Relaxed structures: Ru2NiAl2

One point defect at a time was put into Ru2NiAl2: Al vacancy (8-fold site); Ni-on-Al antisite (14-fold site); Al-on-Ru antisite (next to 8 Al, 1 Ni and 5 Ru). The perfect cell has 25 atoms. Its lattice was held, and the atoms relaxed.

A neutral Al vacancy (8-fold site) in Ru2NiAl2 (I4mm), 25-atom cell, relaxed in r2SCAN:
{"group": "I4", "cell": {"a": 6.608, "c": 14.638}, "sites": [["Al", "2a", 0, 0, 0.791], ["Al", "8c", 0.0893, 0.3002, 0.4997], ["Al", "8c", 0.1022, 0.3004, 0.3006], ["Ni", "2a", 0, 0, 0.2121], ["Ni", "8c", 0.0866, 0.3225, 0.7001], ["Ru", "2a", 0, 0, 0.399], ["Ru", "2a", 0, 0, 0.6038], ["Ru", "8c", 0.0973, 0.2911, 0.9008], ["Ru", "8c", 0.0983, 0.2688, 0.0975]]}

A neutral Al vacancy (8-fold site) in Ru2NiAl2 (I4mm), 25-atom cell, relaxed in PBEsol:
{"group": "I4", "cell": {"a": 6.581, "c": 14.657}, "sites": [["Al", "2a", 0, 0, 0.7895], ["Al", "8c", 0.0878, 0.3006, 0.5002], ["Al", "8c", 0.1023, 0.3013, 0.3003], ["Ni", "2a", 0, 0, 0.2135], ["Ni", "8c", 0.0868, 0.3234, 0.6998], ["Ru", "2a", 0, 0, 0.3991], ["Ru", "2a", 0, 0, 0.6039], ["Ru", "8c", 0.0971, 0.289, 0.9016], ["Ru", "8c", 0.0979, 0.2659, 0.0969]]}

A neutral Ni-on-Al antisite (14-fold site) in Ru2NiAl2 (I4mm), 25-atom cell, relaxed in r2SCAN:
{"group": "I4", "cell": {"a": 6.608, "c": 14.638}, "sites": [["Al", "2a", 0, 0, 0.6001], ["Al", "8c", 0.0997, 0.3004, 0.8978], ["Al", "8c", 0.1002, 0.299, 0.0982], ["Ni", "2a", 0, 0, 0.3937], ["Ni", "2a", 0, 0, 0.8041], ["Ni", "8c", 0.0996, 0.2963, 0.3051], ["Ru", "2a", 0, 0, 0.2049], ["Ru", "2a", 0, 0, 0.9974], ["Ru", "8c", 0.0973, 0.2952, 0.4963], ["Ru", "8c", 0.0994, 0.3026, 0.7025]]}

A neutral Ni-on-Al antisite (14-fold site) in Ru2NiAl2 (I4mm), 25-atom cell, relaxed in PBEsol:
{"group": "I4", "cell": {"a": 6.581, "c": 14.657}, "sites": [["Al", "2a", 0, 0, 0.4002], ["Al", "8c", 0.0996, 0.2987, 0.8985], ["Al", "8c", 0.1007, 0.3006, 0.6972], ["Ni", "2a", 0, 0, 0.1929], ["Ni", "2a", 0, 0, 0.6047], ["Ni", "8c", 0.0997, 0.298, 0.1052], ["Ru", "2a", 0, 0, 0.0061], ["Ru", "2a", 0, 0, 0.7972], ["Ru", "8c", 0.0973, 0.2949, 0.2964], ["Ru", "8c", 0.0996, 0.3016, 0.5024]]}

A neutral Al-on-Ru antisite (next to 8 Al, 1 Ni and 5 Ru) in Ru2NiAl2 (I4mm), 25-atom cell, relaxed in r2SCAN:
{"group": "I4", "cell": {"a": 6.608, "c": 14.638}, "sites": [["Al", "2a", 0, 0, 0.0049], ["Al", "2a", 0, 0, 0.1979], ["Al", "2a", 0, 0, 0.6022], ["Al", "8c", 0.0984, 0.315, 0.4909], ["Al", "8c", 0.1058, 0.3172, 0.7037], ["Ni", "2a", 0, 0, 0.406], ["Ni", "8c", 0.0995, 0.2771, 0.9047], ["Ru", "2a", 0, 0, 0.7907], ["Ru", "8c", 0.1006, 0.2974, 0.3038], ["Ru", "8c", 0.115, 0.3064, 0.0965]]}

A neutral Al-on-Ru antisite (next to 8 Al, 1 Ni and 5 Ru) in Ru2NiAl2 (I4mm), 25-atom cell, relaxed in PBEsol:
{"group": "I4", "cell": {"a": 6.581, "c": 14.657}, "sites": [["Al", "2a", 0, 0, 0.202], ["Al", "2a", 0, 0, 0.6064], ["Al", "2a", 0, 0, 0.7981], ["Al", "8c", 0.0974, 0.314, 0.0902], ["Al", "8c", 0.1065, 0.3168, 0.3035], ["Ni", "2a", 0, 0, 0.0045], ["Ni", "8c", 0.0979, 0.2738, 0.505], ["Ru", "2a", 0, 0, 0.3908], ["Ru", "8c", 0.1004, 0.2987, 0.9043], ["Ru", "8c", 0.1152, 0.307, 0.6965]]}
